Relaxed structures: Hf4WC5

Biaxial strain was applied to Hf4WC5 in the (0001) plane. Positive strain is tensile. Indices refer to the conventional cell of the ordered crystal (R-3m). On the cubic axes of the simpler crystal in which Hf and W aren't told apart, (0001) is of the type {111}. The atoms and the rest of the lattice relaxed, so that the only stress is the imposed one.

Hf4WC5 (R-3m), -1% biaxial strain in the (0001) plane, relaxed in PBEsol:
{"group": "R-3m", "cell": {"a": 3.181, "c": 39.667}, "sites": [["C", "3a", 0, 0, 0], ["C", "6c", 0, 0, 0.1971], ["C", "6c", 0, 0, 0.4015], ["Hf", "6c", 0, 0, 0.1017], ["Hf", "6c", 0, 0, 0.2995], ["W", "3b", 0, 0, 0.5]]}

Hf4WC5 (R-3m), -0.5% biaxial strain in the (0001) plane, relaxed in PBEsol:
{"group": "R-3m", "cell": {"a": 3.197, "c": 39.546}, "sites": [["C", "3a", 0, 0, 0], ["C", "6c", 0, 0, 0.1971], ["C", "6c", 0, 0, 0.4016], ["Hf", "6c", 0, 0, 0.1018], ["Hf", "6c", 0, 0, 0.2995], ["W", "3b", 0, 0, 0.5]]}

Hf4WC5 (R-3m), +0.5% biaxial strain in the (0001) plane, relaxed in PBEsol:
{"group": "R-3m", "cell": {"a": 3.229, "c": 39.301}, "sites": [["C", "3a", 0, 0, 0], ["C", "6c", 0, 0, 0.1969], ["C", "6c", 0, 0, 0.4016], ["Hf", "6c", 0, 0, 0.1019], ["Hf", "6c", 0, 0, 0.2994], ["W", "3b", 0, 0, 0.5]]}

Hf4WC5 (R-3m), +1% biaxial strain in the (0001) plane, relaxed in PBEsol:
{"group": "R-3m", "cell": {"a": 3.245, "c": 39.18}, "sites": [["C", "3a", 0, 0, 0], ["C", "6c", 0, 0, 0.1969], ["C", "6c", 0, 0, 0.4016], ["Hf", "6c", 0, 0, 0.102], ["Hf", "6c", 0, 0, 0.2994], ["W", "3b", 0, 0, 0.5]]}
